Computed properties of La6AlSb (P4/mmm)

La6AlSb was modelled from La6AlPb (P4/mmm; itself made from La3Pb by substitution) by replacing Pb by Sb.

How was it computed?
The geometry is from PBEsol (Quantum ESPRESSO, 90 Ry cutoff) under symmetry constraints. Values from the machine-learned potential PET-OMat-S, r2SCAN (VASP) and PBE (VASP) follow a separate relaxation.

Computing times, on virtual CPUs of a shared server
Method | k-points | One run
PBEsol (Quantum ESPRESSO) | 8×8×4 | 18 min on 8 CPUs
PBE (VASP) | 8×8×4 | not given
r2SCAN (VASP) | 8×8×4 | not given
PET-OMat-S | n/a | under 1 s on 1 CPU
One run is the wall time to compute the 8-atom cell from scratch, at fixed geometry with those k-points, plus any analysis of its bands, orbitals and charges, which differs between methods.

The density of states is a broadened average over interpolated bands, and can be 20% or more from the value at the Fermi level itself.

What does the calculation predict?
Property | Method and value
Formation energy (eV/atom) | PBEsol gives −0.427, PET-OMat-S gives −0.394, r2SCAN gives −0.468, PBE gives −0.398
Volume per atom (Å³) | PBEsol gives 29.36, PET-OMat-S gives 31.19, r2SCAN gives 31.24, PBE gives 31.25
Bulk modulus (GPa) | PET-OMat-S gives 41
Density of states at E_F (states/eV per atom) | PBEsol gives 1.32, r2SCAN gives 1.35, PBE gives 1.40

It has no band gap in PBEsol, and the states at the Fermi level are mainly La d.

What is known of its stability?
At 0 K, PET-OMat-S finds a vibration that is very soft or unstable.

Where are the atoms?
The crystal is tetragonal (P4/mmm). Its primitive cell in extended XYZ format, in Å:
8
Lattice="4.8928 0 0 0 4.8928 0 0 0 9.81" pbc="T T T"
Al 0 0 0
La 2.446 0 2.435
La 0 2.446 2.435
La 2.446 2.446 0
La 2.446 0 7.375
La 0 2.446 7.375
La 2.446 2.446 4.905
Sb 0 0 4.905